Relaxed structures from a DFT study of interstitial Al in ZrO2 (Pca21)

They can include metastable forms and reference structures, such as a clean host or a free molecule. Learned potentials proposed many of the starting structures, and made any amorphous part.

A periodic cell (AlO64Zr32, charge -1), relaxed in HSE06:
97
Lattice="10.5722 0 0 5.2861 -10.1442 0 5.2861 0 -10.1948" pbc="T T T"
Zr 13.405 -6.278 -10.168
Zr 16.043 -3.892 -10.158
Zr 13.407 -1.169 -10.191
Zr 18.574 -6.352 -10.147
O 14.655 -9.97 -8.999
O 20.088 -9.86 -8.97
O 6.739 -0.159 -8.973
O 12.062 -5.171 -8.916
O 17.361 -5.162 -8.924
O 9.367 -4.875 -8.941
O 14.674 -4.917 -8.907
O 11.925 -0.156 -8.937
O 16.692 -7.655 -8.805
O 11.218 -7.76 -8.556
O 13.897 -7.311 -8.353
O 6.032 -2.855 -8.364
O 11.295 -2.874 -8.36
O 8.649 -2.197 -8.404
O 13.953 -2.127 -8.389
O 8.668 -7.372 -8.277
Zr 10.492 -5.988 -7.677
Zr 10.362 -1.158 -7.674
Zr 12.918 -9.017 -7.565
Al 9.893 -8.602 -7.623
Zr 15.628 -6.38 -7.559
Zr 7.759 -3.87 -7.641
Zr 13.12 -3.816 -7.64
Zr 5.21 -1.135 -7.624
Zr 17.776 -8.865 -7.521
O 9.073 -9.905 -6.472
O 14.42 -10.024 -6.394
O 6.521 -5.33 -6.385
O 9.2 -4.901 -6.38
O 14.441 -4.868 -6.362
O 11.83 -5.231 -6.345
O 11.8 -0.341 -6.321
O 6.67 -0.5 -6.249
O 9.928 -7.389 -6.104
O 12.561 -8 -5.788
O 7.26 -3.02 -5.763
O 12.542 -2.908 -5.802
O 9.865 -2.254 -5.845
O 4.589 -2.196 -5.824
O 15.123 -7.17 -5.699
O 7.253 -7.971 -5.618
Zr 10.855 -9.089 -5.155
Zr 15.992 -8.959 -5.16
Zr 8.124 -6.246 -5.102
Zr 13.387 -6.247 -5.058
Zr 5.465 -3.922 -5.111
Zr 10.778 -3.864 -5.059
Zr 8.158 -1.269 -5.071
Zr 13.388 -1.181 -5.126
O 9.371 -10.006 -3.894
O 14.633 -10.029 -3.839
O 6.741 -5.293 -3.82
O 12.027 -5.242 -3.784
O 9.394 -4.928 -3.832
O 14.661 -4.898 -3.802
O 6.727 -0.235 -3.798
O 12.011 -0.19 -3.843
O 11.316 -7.939 -3.359
O 8.699 -7.285 -3.359
O 13.941 -7.283 -3.289
O 6.007 -2.917 -3.27
O 11.303 -2.881 -3.274
O 3.361 -2.217 -3.278
O 5.981 -7.98 -3.173
O 8.681 -2.267 -3.241
Zr 7.782 -8.955 -2.647
Zr 13.058 -8.979 -2.608
Zr 10.437 -6.294 -2.555
Zr 5.125 -1.21 -2.595
Zr 10.423 -1.201 -2.564
Zr 5.101 -6.278 -2.528
Zr 7.768 -3.928 -2.537
Zr 13.08 -3.896 -2.505
O 9.15 -9.978 -1.353
O 14.452 -9.975 -1.303
O 6.483 -5.244 -1.252
O 9.13 -4.907 -1.264
O 1.264 -0.212 -1.332
O 6.516 -0.208 -1.294
O 11.761 -5.271 -1.239
O 3.816 -4.931 -1.245
O 12.496 -7.957 -0.888
O 7.248 -7.942 -0.784
O 9.813 -7.306 -0.822
O 4.581 -2.203 -0.761
O 4.52 -7.282 -0.739
O 1.933 -2.869 -0.733
O 7.235 -2.85 -0.72
O 9.875 -2.183 -0.707
Zr 5.509 -8.954 -0.194
Zr 10.716 -8.989 -0.109
Zr 5.464 -3.851 -0.014
Zr 2.823 -1.165 -0.031

A periodic cell (AlO64Zr32, charge +2, net moment 1 μB), relaxed in HSE06:
97
Lattice="10.5722 0 0 5.2861 -10.1442 0 5.2861 0 -10.1948" pbc="T T T"
Zr 16.494 -8.916 -10.165
Zr 18.726 -6.185 -10.174
Zr 10.75 -3.843 -10.194
Zr 8.048 -1.35 -10.158
Zr 13.477 -1.237 -10.173
Zr 10.746 -8.926 -10.117
Al 13.832 -8.759 -9.978
O 15.007 -9.916 -9.061
O 12.55 -9.805 -9.149
O 20.218 -10.088 -8.86
O 12.016 -5.196 -8.896
O 17.319 -5.153 -8.903
O 14.659 -4.933 -8.932
O 9.384 -4.842 -8.9
O 12.316 -0.058 -8.88
O 13.937 -7.433 -8.679
O 6.144 -2.654 -8.581
O 16.741 -7.829 -8.393
O 8.715 -7.284 -8.442
O 11.339 -2.782 -8.441
O 13.999 -2.283 -8.377
O 8.686 -2.167 -8.398
O 11.288 -7.877 -8.257
Zr 15.692 -6.257 -7.669
Zr 10.434 -1.145 -7.665
Zr 10.397 -6.229 -7.61
Zr 7.783 -3.859 -7.629
Zr 13.026 -3.866 -7.593
Zr 18.451 -8.87 -7.509
Zr 5.114 -1.3 -7.482
Zr 13.045 -8.61 -7.217
O 14.398 -10.017 -6.392
O 6.45 -5.274 -6.372
O 14.447 -4.878 -6.378
O 11.742 -0.159 -6.371
O 6.45 -0.099 -6.42
O 9.085 -10.034 -6.281
O 11.709 -5.204 -6.322
O 9.068 -4.906 -6.344
O 14.928 -7.458 -6.093
O 9.758 -7.34 -5.868
O 7.079 -2.817 -5.94
O 9.788 -2.242 -5.904
O 17.695 -7.928 -5.801
O 12.439 -2.873 -5.839
O 4.49 -2.254 -5.783
O 12.38 -8.013 -5.4
Zr 15.96 -8.987 -5.13
Zr 8.067 -6.262 -5.062
Zr 13.327 -6.22 -5.101
Zr 5.416 -3.942 -5.072
Zr 10.652 -3.869 -5.056
Zr 8.053 -1.201 -5.141
Zr 10.623 -9.005 -5.005
Zr 13.304 -1.245 -5.041
O 14.594 -9.982 -3.844
O 11.929 -5.302 -3.788
O 6.691 -5.238 -3.818
O 9.328 -4.941 -3.807
O 14.609 -4.917 -3.832
O 6.648 -0.253 -3.841
O 11.924 -0.202 -3.839
O 9.276 -10.011 -3.741
O 8.636 -2.237 -3.376
O 5.979 -7.939 -3.33
O 8.636 -7.315 -3.296
O 13.97 -7.294 -3.308
O 5.98 -2.88 -3.272
O 11.278 -2.865 -3.313
O 3.341 -2.238 -3.27
O 11.201 -8.059 -3.122
Zr 7.688 -8.995 -2.629
Zr 13.069 -8.986 -2.638
Zr 7.756 -3.863 -2.568
Zr 13.014 -3.934 -2.584
Zr 5.096 -6.278 -2.538
Zr 10.402 -6.322 -2.532
Zr 5.107 -1.217 -2.523
Zr 10.379 -1.174 -2.543
O 14.399 -9.963 -1.256
O 6.502 -5.221 -1.271
O 3.856 -4.872 -1.278
O 9.17 -4.917 -1.294
O 1.109 -0.151 -1.273
O 6.55 -0.23 -1.268
O 8.945 -9.936 -1.195
O 11.765 -5.299 -1.242
O 12.674 -7.865 -0.833
O 12.467 -2.916 -0.826
O 9.842 -2.256 -0.811
O 7.276 -7.885 -0.749
O 4.664 -7.219 -0.705
O 7.235 -2.881 -0.744
O 4.542 -2.187 -0.74
O 9.82 -7.474 -0.643
Zr 8.052 -6.049 -0.03
Zr 10.76 -3.892 -0.022

A periodic cell (AlO64Zr32, charge +2, net moment 1 μB), relaxed in DD-RSH-CAM:
97
Lattice="10.5722 0 0 5.2861 -10.1442 0 5.2861 0 -10.1948" pbc="T T T"
Zr 10.65 -9.209 -10.164
Zr 16.087 -3.837 -10.158
Zr 8.095 -1.187 -10.162
Zr 16.091 -9.053 -10.149
Al 11.406 -6.614 -10.137
Zr 18.614 -6.278 -10.127
Zr 10.666 -3.789 -10.141
Zr 13.366 -1.262 -10.145
Zr 13.995 -6.322 -10
O 12.094 -5.375 -9.002
O 14.682 -10.023 -8.886
O 19.936 -10.046 -8.861
O 17.37 -5.193 -8.872
O 9.482 -5.028 -8.92
O 12.03 -0.221 -8.875
O 6.719 -0.124 -8.895
O 14.732 -4.794 -8.775
O 11.225 -7.761 -8.652
O 16.613 -7.968 -8.412
O 11.309 -2.901 -8.391
O 6.062 -2.805 -8.386
O 8.71 -2.282 -8.442
O 13.929 -2.242 -8.363
O 8.619 -7.316 -8.333
O 14.003 -7.341 -8.219
Zr 13.065 -8.994 -7.585
Zr 18.305 -8.961 -7.583
Zr 15.749 -6.298 -7.556
Zr 7.765 -3.857 -7.578
Zr 13.058 -3.923 -7.626
Zr 5.091 -1.244 -7.557
Zr 10.417 -1.213 -7.594
Zr 10.335 -6.306 -7.46
O 11.732 -5.212 -6.365
O 9.085 -10.001 -6.315
O 14.367 -9.998 -6.34
O 6.468 -5.201 -6.303
O 9.088 -4.929 -6.338
O 14.366 -4.942 -6.32
O 6.451 -0.154 -6.349
O 11.718 -0.16 -6.319
O 12.377 -7.879 -5.96
O 12.464 -2.845 -5.859
O 17.713 -7.903 -5.843
O 9.771 -7.325 -5.792
O 7.168 -2.828 -5.845
O 4.534 -2.228 -5.813
O 9.804 -2.237 -5.849
O 15.112 -7.294 -5.739
Zr 13.345 -6.287 -5.098
Zr 5.426 -3.87 -5.051
Zr 10.726 -3.864 -5.068
Zr 10.707 -8.992 -5.047
Zr 16.016 -8.953 -5.019
Zr 8.037 -6.263 -5.036
Zr 8.071 -1.205 -5.05
Zr 13.333 -1.202 -5.044
O 9.365 -9.975 -3.773
O 14.654 -10.017 -3.78
O 12.006 -5.243 -3.814
O 9.358 -4.908 -3.808
O 14.617 -4.889 -3.82
O 6.715 -0.178 -3.804
O 12.03 -0.141 -3.77
O 6.699 -5.241 -3.748
O 11.344 -7.923 -3.353
O 8.66 -7.284 -3.296
O 13.927 -7.317 -3.286
O 6.022 -2.866 -3.274
O 11.301 -2.853 -3.309
O 8.65 -2.259 -3.27
O 3.37 -2.233 -3.292
O 6.02 -7.93 -3.243
Zr 10.453 -6.252 -2.594
Zr 5.05 -6.242 -2.644
Zr 13.035 -8.979 -2.522
Zr 7.796 -8.914 -2.494
Zr 7.769 -3.897 -2.489
Zr 13.048 -3.905 -2.519
Zr 5.098 -1.198 -2.545
Zr 10.41 -1.222 -2.53
O 3.748 -4.968 -1.261
O 1.206 -0.175 -1.253
O 6.491 -0.221 -1.253
O 9.105 -10.005 -1.234
O 14.405 -10.01 -1.236
O 6.264 -5.292 -1.208
O 11.752 -5.259 -1.24
O 9.21 -4.899 -1.234
O 9.976 -7.456 -0.913
O 1.915 -2.843 -0.757
O 4.532 -2.209 -0.773
O 12.57 -7.983 -0.732
O 4.66 -7.295 -0.674
O 7.195 -2.924 -0.72
O 9.854 -2.201 -0.716
O 7.248 -7.81 -0.64

A periodic cell (AlO64Zr32, charge +1), relaxed in DD-RSH-CAM:
97
Lattice="10.5722 0 0 5.2861 -10.1442 0 5.2861 0 -10.1948" pbc="T T T"
Zr 13.378 -6.288 -10.164
Zr 16.046 -3.896 -10.183
Zr 8.086 -1.186 -10.193
O 14.645 -10.022 -8.955
O 9.352 -4.884 -8.964
O 11.947 -0.215 -8.95
O 6.715 -0.136 -8.951
O 20.009 -9.792 -8.861
O 17.314 -5.271 -8.912
O 12.061 -5.147 -8.922
O 14.672 -4.889 -8.914
O 11.232 -7.723 -8.558
O 16.484 -7.919 -8.453
O 13.879 -7.288 -8.398
O 6.035 -2.86 -8.405
O 11.296 -2.866 -8.397
O 8.637 -2.227 -8.405
O 13.964 -2.124 -8.406
O 8.693 -7.405 -8.272
Zr 10.492 -5.95 -7.666
Zr 10.346 -1.216 -7.659
Zr 17.981 -8.976 -7.645
Al 10.012 -8.559 -7.562
Zr 15.632 -6.24 -7.623
Zr 7.726 -3.879 -7.631
Zr 13.106 -3.794 -7.631
Zr 5.209 -1.142 -7.6
Zr 12.941 -8.984 -7.538
O 14.432 -9.984 -6.359
O 9.075 -9.888 -6.426
O 6.468 -5.264 -6.386
O 9.152 -4.921 -6.39
O 14.414 -4.893 -6.369
O 11.703 -0.165 -6.377
O 11.808 -5.171 -6.346
O 6.653 -0.477 -6.215
O 9.94 -7.383 -6.097
O 17.7 -7.924 -5.857
O 15.128 -7.277 -5.853
O 12.508 -2.819 -5.858
O 9.863 -2.252 -5.861
O 4.575 -2.209 -5.862
O 12.553 -7.966 -5.784
O 7.261 -2.984 -5.796
Zr 10.887 -9.07 -5.098
Zr 15.964 -8.958 -5.052
Zr 8.106 -6.293 -5.141
Zr 13.413 -6.262 -5.064
Zr 5.479 -3.884 -5.093
Zr 8.162 -1.255 -5.055
Zr 13.407 -1.183 -5.092
Zr 10.769 -3.861 -5.042
O 9.43 -10.036 -3.853
O 12.061 -0.16 -3.855
O 14.698 -10.036 -3.781
O 6.781 -5.289 -3.839
O 12.063 -5.231 -3.804
O 9.416 -4.958 -3.844
O 14.707 -4.938 -3.824
O 6.796 -0.18 -3.752
O 8.711 -7.345 -3.436
O 6.02 -7.963 -3.279
O 11.352 -7.92 -3.301
O 13.983 -7.32 -3.324
O 6.041 -2.889 -3.301
O 11.334 -2.865 -3.3
O 8.71 -2.289 -3.265
O 3.394 -2.243 -3.333
Zr 7.81 -8.966 -2.61
Zr 7.79 -3.938 -2.555
Zr 5.153 -1.218 -2.559
Zr 13.061 -8.945 -2.508
Zr 5.142 -6.278 -2.55
Zr 10.43 -6.29 -2.547
Zr 13.091 -3.889 -2.532
Zr 10.428 -1.238 -2.524
O 9.122 -9.996 -1.306
O 11.778 -5.266 -1.262
O 6.472 -5.23 -1.271
O 3.832 -4.94 -1.282
O 9.125 -4.933 -1.271
O 1.231 -0.194 -1.321
O 6.476 -0.17 -1.269
O 14.434 -10.001 -1.241
O 7.2 -7.919 -0.828
O 4.515 -7.313 -0.798
O 9.806 -7.321 -0.806
O 1.922 -2.87 -0.763
O 7.21 -2.838 -0.767
O 4.552 -2.223 -0.777
O 12.468 -7.944 -0.724
O 9.858 -2.222 -0.729
Zr 5.493 -8.958 -0.16
Zr 10.658 -9.003 -0.053
Zr 13.361 -6.278 -0.01
Zr 5.463 -3.85 -0.028
Zr 8.096 -1.217 0

A periodic cell (AlO64Zr32, net moment 1 μB), relaxed in DD-RSH-CAM:
97
Lattice="10.5722 0 0 5.2861 -10.1442 0 5.2861 0 -10.1948" pbc="T T T"
Zr 13.378 -6.28 -10.173
Zr 18.633 -6.307 -10.175
Zr 16.052 -3.879 -10.182
Zr 8.099 -1.175 -10.193
Zr 13.391 -1.183 -10.173
O 14.658 -9.997 -8.961
O 9.367 -4.873 -8.953
O 20.076 -9.855 -8.92
O 12.059 -5.153 -8.919
O 17.334 -5.212 -8.92
O 14.674 -4.882 -8.919
O 11.944 -0.185 -8.916
O 6.751 -0.135 -8.948
O 11.208 -7.751 -8.558
O 16.513 -7.79 -8.584
O 13.863 -7.28 -8.407
O 11.305 -2.859 -8.382
O 6.049 -2.845 -8.406
O 8.657 -2.217 -8.407
O 13.965 -2.135 -8.402
O 8.669 -7.39 -8.328
Zr 10.487 -5.98 -7.671
Zr 12.937 -8.978 -7.55
Al 9.923 -8.587 -7.612
Zr 15.63 -6.232 -7.636
Zr 7.744 -3.865 -7.633
Zr 13.104 -3.796 -7.629
Zr 10.363 -1.183 -7.65
Zr 5.219 -1.138 -7.604
Zr 17.872 -8.937 -7.514
O 14.439 -10 -6.37
O 9.084 -9.922 -6.435
O 6.475 -5.276 -6.385
O 9.16 -4.926 -6.389
O 14.415 -4.888 -6.367
O 11.805 -5.207 -6.348
O 11.766 -0.318 -6.27
O 6.662 -0.479 -6.221
O 9.904 -7.411 -6.129
O 15.116 -7.277 -5.881
O 9.855 -2.273 -5.86
O 4.581 -2.22 -5.856
O 12.538 -7.97 -5.799
O 7.259 -2.99 -5.791
O 12.531 -2.881 -5.829
O 7.144 -7.924 -5.744
Zr 10.87 -9.078 -5.134
Zr 15.978 -8.977 -5.082
Zr 8.111 -6.258 -5.113
Zr 13.417 -6.269 -5.075
Zr 5.474 -3.888 -5.092
Zr 8.165 -1.261 -5.057
Zr 13.399 -1.192 -5.096
Zr 10.781 -3.869 -5.049
O 9.417 -10.032 -3.862
O 14.687 -10.048 -3.802
O 6.782 -5.278 -3.825
O 12.07 -5.238 -3.801
O 9.421 -4.959 -3.843
O 14.709 -4.944 -3.821
O 6.777 -0.192 -3.762
O 12.058 -0.168 -3.813
O 8.711 -7.331 -3.42
O 6.005 -7.967 -3.251
O 11.342 -7.92 -3.335
O 13.982 -7.328 -3.344
O 6.036 -2.885 -3.295
O 11.328 -2.869 -3.298
O 8.707 -2.289 -3.262
O 3.395 -2.249 -3.311
Zr 7.803 -8.958 -2.61
Zr 5.146 -1.209 -2.563
Zr 13.055 -8.952 -2.539
Zr 5.132 -6.288 -2.538
Zr 10.44 -6.295 -2.548
Zr 7.783 -3.921 -2.534
Zr 13.09 -3.897 -2.523
Zr 10.432 -1.228 -2.532
O 9.126 -9.993 -1.314
O 14.429 -9.993 -1.266
O 11.759 -5.252 -1.258
O 6.463 -5.221 -1.262
O 3.817 -4.948 -1.267
O 9.117 -4.923 -1.271
O 1.236 -0.197 -1.31
O 6.484 -0.17 -1.263
O 7.207 -7.913 -0.821
O 12.466 -7.926 -0.799
O 4.515 -7.31 -0.795
O 9.797 -7.319 -0.826
O 1.927 -2.859 -0.763
O 4.563 -2.218 -0.772
O 7.219 -2.827 -0.748
O 9.859 -2.208 -0.729
Zr 5.493 -8.962 -0.171
Zr 10.679 -8.98 -0.05
Zr 5.466 -3.841 -0.011

A periodic cell (AlO64Zr32, charge -1), relaxed in DD-RSH-CAM:
97
Lattice="10.5722 0 0 5.2861 -10.1442 0 5.2861 0 -10.1948" pbc="T T T"
Zr 13.407 -6.281 -10.156
Zr 13.403 -1.178 -10.178
Zr 18.571 -6.357 -10.135
Zr 16.045 -3.89 -10.141
O 14.681 -9.997 -9.001
O 20.112 -9.875 -8.958
O 6.764 -0.155 -8.96
O 12.083 -5.168 -8.9
O 17.401 -5.134 -8.936
O 9.4 -4.89 -8.934
O 14.698 -4.936 -8.903
O 11.944 -0.142 -8.927
O 16.691 -7.634 -8.812
O 11.204 -7.766 -8.551
O 13.9 -7.334 -8.365
O 11.316 -2.854 -8.387
O 6.048 -2.838 -8.382
O 8.67 -2.22 -8.428
O 13.971 -2.148 -8.411
O 8.671 -7.399 -8.295
Zr 10.501 -5.999 -7.659
Zr 10.368 -1.167 -7.667
Al 9.889 -8.611 -7.624
Zr 7.768 -3.865 -7.633
Zr 13.126 -3.813 -7.626
Zr 5.217 -1.139 -7.611
Zr 12.912 -9.016 -7.547
Zr 17.765 -8.849 -7.52
Zr 15.613 -6.398 -7.537
O 9.071 -9.906 -6.474
O 14.411 -10.039 -6.39
O 6.496 -5.316 -6.386
O 9.179 -4.923 -6.379
O 14.416 -4.886 -6.353
O 11.811 -5.212 -6.33
O 11.788 -0.321 -6.315
O 6.657 -0.492 -6.231
O 9.925 -7.409 -6.127
O 9.851 -2.273 -5.868
O 4.574 -2.218 -5.853
O 12.552 -7.982 -5.797
O 7.251 -3.006 -5.785
O 12.53 -2.884 -5.83
O 15.104 -7.188 -5.703
O 7.241 -7.947 -5.635
Zr 10.856 -9.078 -5.151
Zr 15.992 -8.952 -5.149
Zr 8.118 -6.243 -5.088
Zr 5.467 -3.916 -5.108
Zr 8.157 -1.271 -5.063
Zr 13.387 -1.175 -5.122
Zr 13.382 -6.25 -5.037
Zr 10.778 -3.857 -5.046
O 9.393 -10.023 -3.893
O 14.655 -10.048 -3.831
O 6.769 -5.271 -3.817
O 12.051 -5.218 -3.771
O 9.421 -4.943 -3.829
O 14.687 -4.915 -3.796
O 6.746 -0.211 -3.786
O 12.036 -0.166 -3.836
O 11.329 -7.916 -3.378
O 8.711 -7.301 -3.372
O 13.949 -7.298 -3.294
O 6.024 -2.892 -3.299
O 11.317 -2.853 -3.301
O 8.694 -2.287 -3.261
O 3.375 -2.234 -3.306
O 5.994 -7.959 -3.194
Zr 13.059 -8.973 -2.589
Zr 7.784 -8.943 -2.632
Zr 5.127 -1.214 -2.591
Zr 5.101 -6.284 -2.515
Zr 10.441 -6.297 -2.544
Zr 7.769 -3.917 -2.522
Zr 13.085 -3.885 -2.493
Zr 10.423 -1.208 -2.549
O 9.131 -9.993 -1.347
O 14.43 -9.99 -1.29
O 9.101 -4.927 -1.259
O 1.24 -0.193 -1.326
O 6.49 -0.191 -1.287
O 11.729 -5.251 -1.236
O 6.453 -5.222 -1.246
O 3.784 -4.956 -1.239
O 12.476 -7.938 -0.9
O 7.23 -7.923 -0.79
O 4.51 -7.303 -0.758
O 9.798 -7.325 -0.837
O 1.919 -2.846 -0.757
O 4.562 -2.23 -0.789
O 7.223 -2.829 -0.741
O 9.86 -2.204 -0.727
Zr 5.502 -8.952 -0.182
Zr 10.709 -8.985 -0.1
Zr 5.459 -3.847 0.001
Zr 2.82 -1.168 -0.02

A periodic cell (AlO64Zr32, charge +2, net moment 1 μB), relaxed in DD-RSH-CAM:
97
Lattice="10.5722 0 0 5.2861 -10.1442 0 5.2861 0 -10.1948" pbc="T T T"
Zr 18.729 -6.184 -10.16
Zr 10.754 -3.833 -10.18
Zr 8.042 -1.362 -10.151
Zr 13.48 -1.244 -10.16
Zr 10.759 -8.923 -10.107
Zr 16.529 -8.891 -10.127
Al 13.85 -8.777 -9.994
O 12.571 -9.801 -9.154
O 15.034 -9.931 -9.08
O 20.272 -10.127 -8.872
O 12.039 -5.165 -8.881
O 17.351 -5.13 -8.896
O 14.688 -4.963 -8.926
O 9.413 -4.859 -8.892
O 12.374 -0.014 -8.876
O 13.958 -7.462 -8.697
O 6.157 -2.646 -8.594
O 8.732 -7.298 -8.458
O 11.356 -2.747 -8.465
O 16.764 -7.795 -8.385
O 14.017 -2.309 -8.398
O 8.702 -2.187 -8.415
O 11.307 -7.854 -8.276
Zr 15.693 -6.254 -7.639
Zr 10.395 -6.234 -7.593
Zr 7.789 -3.85 -7.612
Zr 13.026 -3.853 -7.571
Zr 10.425 -1.149 -7.648
Zr 18.457 -8.844 -7.469
Zr 5.124 -1.312 -7.477
Zr 13.043 -8.609 -7.231
O 14.374 -10.029 -6.391
O 6.427 -5.251 -6.359
O 14.421 -4.88 -6.363
O 6.432 -0.087 -6.416
O 11.715 -0.127 -6.375
O 9.068 -10.05 -6.277
O 11.685 -5.19 -6.308
O 9.043 -4.922 -6.333
O 14.919 -7.462 -6.093
O 7.054 -2.79 -5.962
O 9.721 -7.373 -5.902
O 12.408 -2.84 -5.865
O 9.762 -2.263 -5.933
O 17.672 -7.902 -5.8
O 4.467 -2.276 -5.803
O 12.355 -7.986 -5.445
Zr 15.946 -8.982 -5.119
Zr 13.323 -6.223 -5.092
Zr 5.404 -3.932 -5.054
Zr 8.047 -1.205 -5.133
Zr 10.623 -9.002 -5
Zr 8.062 -6.261 -5.037
Zr 10.643 -3.864 -5.042
Zr 13.303 -1.251 -5.03
O 14.603 -9.998 -3.839
O 11.95 -5.284 -3.775
O 6.707 -5.219 -3.804
O 9.35 -4.962 -3.795
O 14.62 -4.933 -3.818
O 6.664 -0.235 -3.839
O 11.936 -0.189 -3.843
O 9.291 -10.023 -3.733
O 8.648 -2.268 -3.408
O 5.99 -7.925 -3.336
O 8.649 -7.334 -3.312
O 13.986 -7.317 -3.335
O 5.99 -2.859 -3.288
O 11.291 -2.845 -3.34
O 3.35 -2.258 -3.294
O 11.22 -8.034 -3.155
Zr 7.687 -8.998 -2.628
Zr 13.071 -8.985 -2.631
Zr 13.014 -3.929 -2.571
Zr 5.095 -6.285 -2.524
Zr 10.409 -6.331 -2.514
Zr 7.759 -3.861 -2.55
Zr 5.109 -1.218 -2.51
Zr 10.376 -1.18 -2.537
O 14.37 -9.991 -1.258
O 6.485 -5.214 -1.252
O 3.836 -4.888 -1.27
O 9.144 -4.946 -1.281
O 6.521 -0.202 -1.261
O 1.074 -0.13 -1.282
O 8.895 -9.973 -1.198
O 11.742 -5.284 -1.23
O 12.672 -7.836 -0.856
O 7.215 -2.856 -0.768
O 12.444 -2.898 -0.846
O 9.823 -2.281 -0.835
O 4.524 -2.208 -0.761
O 7.294 -7.889 -0.749
O 9.828 -7.52 -0.663
O 4.66 -7.238 -0.722
Zr 8.042 -6.063 0
Zr 10.755 -3.889 -0.007

A periodic cell (AlO64Zr32, charge +3), relaxed in HSE06:
97
Lattice="10.5722 0 0 5.2861 -10.1442 0 5.2861 0 -10.1948" pbc="T T T"
Zr 18.727 -6.162 -10.187
Zr 13.311 -6.061 -10.187
Zr 10.75 -3.828 -10.186
Zr 8.057 -1.36 -10.175
Zr 10.761 -8.928 -10.134
Zr 16.604 -8.894 -10.056
Zr 13.516 -1.235 -10.138
Al 13.91 -8.761 -10.033
O 12.6 -9.803 -9.156
O 15.059 -9.919 -9.076
O 12.008 -5.183 -8.877
O 17.327 -5.172 -8.891
O 14.658 -4.947 -8.907
O 9.385 -4.842 -8.884
O 15.077 -0.067 -8.928
O 17.743 -10.126 -8.839
O 13.925 -7.445 -8.639
O 6.148 -2.706 -8.57
O 8.714 -7.308 -8.506
O 11.351 -2.749 -8.451
O 14.013 -2.316 -8.381
O 8.684 -2.159 -8.397
O 11.298 -7.867 -8.313
O 16.745 -7.811 -8.299
Zr 10.368 -6.249 -7.619
Zr 15.692 -6.235 -7.627
Zr 7.779 -3.856 -7.625
Zr 13.012 -3.863 -7.576
Zr 10.437 -1.157 -7.632
Zr 5.121 -1.356 -7.48
Zr 18.465 -8.764 -7.361
Zr 13.034 -8.741 -7.322
O 14.362 -10.026 -6.389
O 6.446 -0.097 -6.435
O 11.711 -0.107 -6.356
O 9.084 -10.078 -6.302
O 6.429 -5.245 -6.341
O 11.704 -5.239 -6.325
O 9.062 -4.921 -6.322
O 14.381 -4.932 -6.348
O 14.854 -7.444 -6.091
O 9.597 -7.451 -5.997
O 7.05 -2.793 -5.951
O 12.401 -2.857 -5.856
O 9.772 -2.255 -5.913
O 4.448 -2.299 -5.783
O 17.62 -7.875 -5.715
O 12.279 -7.84 -5.701
Zr 10.627 -8.999 -5.051
Zr 15.913 -8.965 -5.101
Zr 10.653 -3.881 -5.057
Zr 8.052 -1.228 -5.117
Zr 8.059 -6.226 -5.009
Zr 13.33 -6.204 -5.03
Zr 5.412 -3.914 -5.029
Zr 13.291 -1.245 -5.036
O 6.656 -0.21 -3.859
O 9.286 -9.988 -3.77
O 14.585 -9.994 -3.832
O 11.956 -5.281 -3.775
O 6.699 -5.218 -3.779
O 9.358 -4.958 -3.78
O 14.608 -4.919 -3.804
O 11.914 -0.195 -3.842
O 13.97 -7.319 -3.373
O 8.644 -2.254 -3.389
O 11.25 -7.998 -3.265
O 5.96 -7.943 -3.29
O 8.654 -7.318 -3.293
O 11.286 -2.855 -3.331
O 5.99 -2.847 -3.27
O 3.341 -2.218 -3.27
Zr 7.68 -9 -2.644
Zr 13.066 -9.004 -2.615
Zr 13.01 -3.899 -2.565
Zr 5.109 -6.274 -2.508
Zr 10.415 -6.344 -2.502
Zr 7.767 -3.847 -2.521
Zr 5.098 -1.177 -2.507
Zr 10.386 -1.18 -2.537
O 9.152 -4.954 -1.264
O 3.857 -4.856 -1.269
O 1.109 -0.155 -1.272
O 6.541 -0.191 -1.254
O 8.919 -9.977 -1.231
O 14.398 -9.962 -1.249
O 11.754 -5.282 -1.236
O 6.492 -5.213 -1.245
O 12.643 -7.808 -0.899
O 7.303 -7.889 -0.757
O 12.454 -2.914 -0.818
O 9.831 -2.288 -0.838
O 4.54 -2.188 -0.751
O 4.649 -7.222 -0.728
O 7.231 -2.866 -0.735
O 9.857 -7.533 -0.624
Zr 10.743 -3.907 -0.009
